Relaxed structures: ZnSe

Hydrostatic pressure was applied to ZnSe. The atoms and the lattice relaxed at each pressure.

ZnSe (P63mc), at 0.5 GPa, relaxed in PBEsol (VASP):
{"group": "P6_3mc", "cell": {"a": 3.97, "c": 6.525}, "sites": [["Se", "2b", "1/3", "2/3", 0.3744], ["Zn", "2b", "1/3", "2/3", 0.0006]]}

ZnSe (P63mc), at 0.5 GPa, relaxed in PBE (GPAW):
{"group": "P6_3mc", "cell": {"a": 4.035, "c": 6.627}, "sites": [["Se", "2b", "1/3", "2/3", 0.3746], ["Zn", "2b", "1/3", "2/3", 0.0004]]}

ZnSe (P63mc), at 1 GPa, relaxed in PBEsol (VASP):
{"group": "P6_3mc", "cell": {"a": 3.96, "c": 6.51}, "sites": [["Se", "2b", "1/3", "2/3", 0.3744], ["Zn", "2b", "1/3", "2/3", 0.0006]]}

ZnSe (P63mc), at 1 GPa, relaxed in PBE (GPAW):
{"group": "P6_3mc", "cell": {"a": 4.024, "c": 6.61}, "sites": [["Se", "2b", "1/3", "2/3", 0.3745], ["Zn", "2b", "1/3", "2/3", 0.0004]]}

ZnSe (P63mc), at 2 GPa, relaxed in PBEsol (VASP):
{"group": "P6_3mc", "cell": {"a": 3.941, "c": 6.482}, "sites": [["Se", "2b", "1/3", "2/3", 0.3743], ["Zn", "2b", "1/3", "2/3", 0.0007]]}

ZnSe (P63mc), at 2 GPa, relaxed in PBE (GPAW):
{"group": "P6_3mc", "cell": {"a": 4.002, "c": 6.577}, "sites": [["Se", "2b", "1/3", "2/3", 0.3745], ["Zn", "2b", "1/3", "2/3", 0.0005]]}
